Crystal record: Hf2TiVN2 (Pm)

The starting structure is that of Ti2N (P4_2/mnm), with 1/2 of the Ti replaced by Hf and 1/4 of the Ti replaced by V in one ordered arrangement.

Our DFT code relaxed the cell in r2SCAN, with our DFT code's soft PAW datasets, plane waves to 500 eV, Gaussian smearing of 0.1 eV. A copy was also relaxed with PBEsol (our DFT code).

Computing times, on virtual CPUs of a shared AMD EPYC server
Method | k-points | One run
r2SCAN (our DFT code) | 8×13×8 | 2.5 min on 1 CPU
PBEsol (our DFT code) | 8×13×8 | 1.7 min on 1 CPU
rMS-RPBEl (VASP) | 8×13×8 | not given
revTPSS (VASP) | 8×13×8 | not given
HSE06 (our DFT code) | 7×11×7 | 89 s on 6 CPUs
PBEsol+DMFT (w2dynamics) | 12×8×6 | not given
One run is the wall time to compute the 6-atom cell from scratch, at fixed geometry with those k-points, plus any analysis of its bands, orbitals and charges, which differs between methods. DMFT's k-points and times are for primitive cells, which can have fewer atoms, and one run covers its bands and all the iterations of its loop.

The plasma energy is the unscreened one, from the bands' slopes on the Fermi surface, which was sampled on a fine grid of its own, and not on the k-mesh. It is not the plasmon's energy, which is shifted by transitions between bands. Among metals that have been measured, Drude fits to optical data mostly come within 10% of such values for simple and noble metals. They are up to about 40% lower for transition metals and their compounds, and lower still for strongly correlated ones. The mean over directions is a root mean square. Spin-orbit coupling can matter with Hf: in tests on metals with 5d elements, it lowered the plasma energy by 5% typically and 17% at most. The resistivity is only the part that phonons cause in a perfect, ordered crystal, by the Boltzmann equation with harmonic phonons and no thermal expansion. In tests, half of 74 compounds measured 1.1 to 2 times r2SCAN's value, or 1.2 to 2.1 times PBEsol's, in part from their defects. A quarter measured more, carbides often several times as much, and a few about a third less than was computed. Spin-orbit coupling is left out, and can matter with Hf: in tests with Ta, W, Re, Ir and Pt, leaving it out put the resistivity 4 to 36% low. The mean over directions is the inverse of the mean conductivity, and is near a polycrystal's value.

Monoclinic, Pm (No. 6), with a = 4.953 Å, b = 3.074 Å, c = 5.236 Å, β = 91.4°
N 1b (0.499, 1/2, 0.475), 1a (0.011, 0, 0.026)
Ti 1a (0.734, 0, 0.329)
V 1b (0.235, 1/2, 0.167)
Hf 1b (0.762, 1/2, 0.832), 1a (0.259, 0, 0.670)

Property | Method and value
Formation energy (eV/atom) | r2SCAN gives −1.233, PBEsol gives −1.241
Volume per atom (Å³) | r2SCAN gives 13.28, PBEsol gives 13.03
Resistivity from phonons at 300 K (mean over directions), in μΩ cm | r2SCAN gives 45.7, PBEsol gives 39.7
Drude plasma energy (mean over directions), in eV | r2SCAN gives 2.91, PBEsol gives 2.88

It has no band gap in r2SCAN, and the states at the Fermi level are mainly V d, Hf d and Ti d. It has none in HSE06 either. Dynamical mean-field theory (PBEsol+DMFT in w2dynamics; U = 4.6 eV and J = 0.57 eV on Ti d; U = 5.8 eV and J = 0.64 eV on V d; a static U of 6 eV on N p) describes the paramagnet at 600 K. Such results depend on U and J, and some true Mott insulators stay metals. The paramagnet is a Fermi liquid. It has a mass enhancement of 1.2 and no large unscreened d moment.

At 0 K, r2SCAN finds no imaginary vibration in a supercell of 96 atoms.